Crystal record: V2Pt3Zn (P4/mmm)

The starting structure is a calculated one from the Alexandria database (agm005772835).

r2SCAN: meta-GGA DFT (VASP), gave the structure
PBEsol: plane-wave DFT (VASP), relaxed for itself
MACE-MPA-0: machine-learned potential, relaxed for itself
BEEF-vdW: plane-wave DFT (VASP), at the r2SCAN geometry

Computing times, on virtual CPUs of a shared Intel Xeon server
Method | k-points | One run
r2SCAN (VASP) | 13×13×3 | not given
r2SCAN (GPAW) | 13×13×3 | 46 s on 8 CPUs
PBEsol (VASP) | 13×13×3 | not given
BEEF-vdW (VASP) | 13×13×3 | not given
MACE-MPA-0 | n/a | under 1 s on 1 CPU
One run is the wall time to compute the 6-atom cell from scratch, at fixed geometry with those k-points, plus any analysis of its bands, orbitals and charges, which differs between methods.

BEEF-vdW is a GGA with nonlocal correlation for dispersion forces, fitted with surface chemistry in mind. The density of states is a broadened average over interpolated bands, and can be 20% or more from the value at the Fermi level itself.

The crystal is tetragonal (P4/mmm). Its primitive cell in POSCAR format:
V2Pt3Zn
1.0
2.7297 0 0
0 2.7297 0
0 0 11.3592
V Zn Pt
2 1 3
Direct
0 0 0.1694
0 0 0.8306
0 0 0.5
0.5 0.5 0
0.5 0.5 0.3314
0.5 0.5 0.6686

Property | r2SCAN | PBEsol | MACE-MPA-0 | BEEF-vdW
Formation energy (eV/atom) | −0.626 | −0.590 | −0.569 | n/a
Volume per atom (Å³) | 14.11 | 13.86 | 14.33 | n/a
Bulk modulus (GPa) | n/a | 241 | 209 | n/a
Density of states at E_F (states/eV per atom) | 0.57 | 0.59 | n/a | 0.63
Shear modulus (GPa) | n/a | 121 | 96 | n/a
Debye temperature from elasticity (K) | n/a | 392 | 353 | n/a
Highest phonon at Γ (cm⁻¹) | n/a | 310 | 256 | n/a

It has no band gap in r2SCAN, and the states at the Fermi level are mainly V d and Pt d.

At 0 K, PBEsol finds no imaginary vibration at the zone centre.